Crystal record: CoZnSi (P21/m)

CoZnSi was built from CoAlSi (P21/m) by replacing Al by Zn.

How was it computed?
Structure relaxed by PBEsol in a DFT program. Relaxed separately: the hybrid HSE06, the machine-learned potential MACE-MPA-0 and r2SCAN.

Computing times, on virtual CPUs of a shared AMD EPYC server
Method | k-points | One run
PBEsol | 9×10×9 | 46 s on 1 CPU
r2SCAN | 9×10×9 | 51 s on 1 CPU
HSE06 | 7×8×7 | 52 s on 4 CPUs
MACE-MPA-0 | n/a | under 1 s on 1 CPU
One run is the wall time to compute the 6-atom cell from scratch, at fixed geometry with those k-points, plus any analysis of its bands, orbitals and charges, which differs between methods.

The properties listed below are for a state with no moment on Co. HSE06 tends to make a metal's bands too wide and its moments too large, so a GGA is often nearer to measurement. The density of states is a broadened average over interpolated bands, and can be 20% or more from the value at the Fermi level itself.

Where are the atoms?
data_CoZnSi
_symmetry_space_group_name_H-M 'P21/m'
_symmetry_Int_Tables_number 11
_cell_length_a 4.516
_cell_length_b 3.816
_cell_length_c 4.905
_cell_angle_alpha 90
_cell_angle_beta 109.2
_cell_angle_gamma 90
loop_
_atom_site_label
_atom_site_fract_x
_atom_site_fract_y
_atom_site_fract_z
Zn1 0.8469 0.25 0.0864
Si1 0.3806 0.25 0.5964
Co1 0.1218 0.75 0.3986

What does the calculation predict?
Property | PBEsol | HSE06 | MACE-MPA-0 | r2SCAN
Formation energy (eV/atom) | −0.301 | −0.059 | −0.266 | −0.179
Volume per atom (Å³) | 13.30 | 13.49 | 14.01 | 13.46
Bulk modulus (GPa) | 134 | n/a | 117 | 130
Density of states at E_F (states/eV per atom) | 0.45 | 0.30 | n/a | 0.41
Shear modulus (GPa) | 70 | n/a | 60 | 72
Debye temperature from elasticity (K) | 465 | n/a | 433 | 471
Highest phonon at Γ (cm⁻¹) | 456 | 453 | 408 | 459

It has no band gap in PBEsol, and the states at the Fermi level are mainly Co d. It has none in HSE06 either.

What is known of its stability?
At 0 K, PBEsol finds no imaginary vibration at the zone centre.